Computed properties of HgMg6Te7 (I-4m2)

This crystal was modelled from HgZn6Te7 (I-4m2; itself made from ZnTe by substitution) by replacing Zn by Mg.

r2SCAN: meta-GGA DFT (VASP), gave the structure
PBEsol: plane-wave DFT (VASP), relaxed for itself
MACE-MPA-0: machine-learned potential, relaxed for itself

Computing times, on virtual CPUs of a shared Intel Xeon server
Method | k-points | One run
r2SCAN (VASP) | 7×7×7 | 5.1 min on 16 CPUs
PBEsol (VASP) | 7×7×7 | 2.1 min on 8 CPUs
MACE-MPA-0 | n/a | under 1 s on 1 CPU
One run is the wall time to compute the 14-atom cell from scratch, at fixed geometry with those k-points, plus any analysis of its bands, orbitals and charges, which differs between methods.

Spin-orbit coupling is left out of the properties listed below, though the crystal holds Hg and Te.

Band gap (eV): r2SCAN gives 1.87, PBEsol gives 1.44
Formation energy (eV/atom): r2SCAN gives −0.930, PBEsol gives −0.721, MACE-MPA-0 gives −0.796
Volume per atom (Å³): r2SCAN gives 33.96, PBEsol gives 33.57, MACE-MPA-0 gives 34.81
Bulk modulus (GPa): MACE-MPA-0 gives 34
Harmonic-mean electron mass (m_e): r2SCAN gives 0.258
Harmonic-mean hole mass (m_e): r2SCAN gives 0.60

In r2SCAN the gap is direct; the valence edge is mainly Te p; the conduction edge is mainly Hg s, Te s and Te p.

At 0 K, MACE-MPA-0 finds no imaginary vibration in a supercell of 56 atoms.

data_HgMg6Te7
_symmetry_space_group_name_H-M 'I-4m2'
_symmetry_Int_Tables_number 119
_cell_length_a 4.587
_cell_length_b 4.587
_cell_length_c 45.189
_cell_angle_alpha 90
_cell_angle_beta 90
_cell_angle_gamma 90
loop_
_atom_site_label
_atom_site_fract_x
_atom_site_fract_y
_atom_site_fract_z
Mg1 0 0 0.2145
Mg2 0 0 0.3566
Mg3 0 0 0.0723
Te1 0 0.5 0.25
Te2 0.5 0 0.1789
Te3 0 0.5 0.1078
Te4 0.5 0 0.0372
Hg1 0 0 0.5